Computed properties of CsZnGaF6 (P312)

This crystal was built from CsHgAlF6 (P312) by replacing Hg by Zn, then replacing Al by Ga.

How was it computed?
Our DFT code relaxed the cell in r2SCAN, with our DFT code's soft PAW datasets, plane waves to 500 eV, Gaussian smearing of 0.02 eV. That geometry also served for the hybrid HSE06 (our DFT code). A copy was also relaxed with PBEsol (our DFT code).

Computing times, on virtual CPUs of a shared AMD EPYC server
Method | k-points | One run
r2SCAN (our DFT code) | 6×6×4 | 36 s on 1 CPU
PBEsol (our DFT code) | 6×6×4 | 24 s on 1 CPU
SCAN+rVV10 (VASP) | 6×6×4 | not given
r2SCAN+SOC (our DFT code) | 6×6×4 | 73 s on 1 CPU
DSH (our DFT code) | 3×3×2 | 58 s on 1 CPU
HSE06 (our DFT code) | 4×4×3 | 89 s on 1 CPU
One run is the wall time to compute the 9-atom cell from scratch, at fixed geometry with those k-points, plus any analysis of its bands, orbitals and charges, which differs between methods. One run of DSH (our DFT code) leaves out the run for its permittivity. Semilocal runs correct the energies, forces and stresses of HSE06 (our DFT code) for a coarse k-mesh, and a single run's time leaves them out.

The HSE06 k-mesh is coarse, which can put its gap about 0.05 eV off.

What does the calculation predict?
Property | r2SCAN | HSE06 | PBEsol
Band gap (eV) | 5.77 | 7.40 | 4.96
Formation energy (eV/atom) | −2.878 | n/a | −2.633
Volume per atom (Å³) | 17.55 | n/a | 17.48
Mean static permittivity | 5.4 | n/a | 5.8
Bulk modulus (GPa) | n/a | n/a | 37
Harmonic-mean electron mass (m_e) | 0.558 | 0.542 | 0.565

In r2SCAN the gap is nearly direct; the valence edge is mainly F p and Zn d. The hybrid DSH in our DFT code disagrees on the band gap, giving 11.81 eV.

What has been measured?
A sample of this composition has been made, with a cell that fits Fd-3m (Jesse et al., 1977).

What is known of its stability?
At 0 K, r2SCAN finds no imaginary vibration at the zone centre.

Where are the atoms?
The crystal is trigonal (P312). Its primitive cell in POSCAR format:
CsZnGaF6
1.0
5.2871 0 0
-2.6436 4.5788 0
0 0 6.5233
F Ga Cs Zn
6 1 1 1
Direct
0.3944 0.0189 0.6663
0.9811 0.3755 0.6663
0.6245 0.6056 0.6663
0.9811 0.6056 0.3337
0.6245 0.0189 0.3337
0.3944 0.3755 0.3337
0.6667 0.3333 0.5
0 0 0
0.3333 0.6667 0.5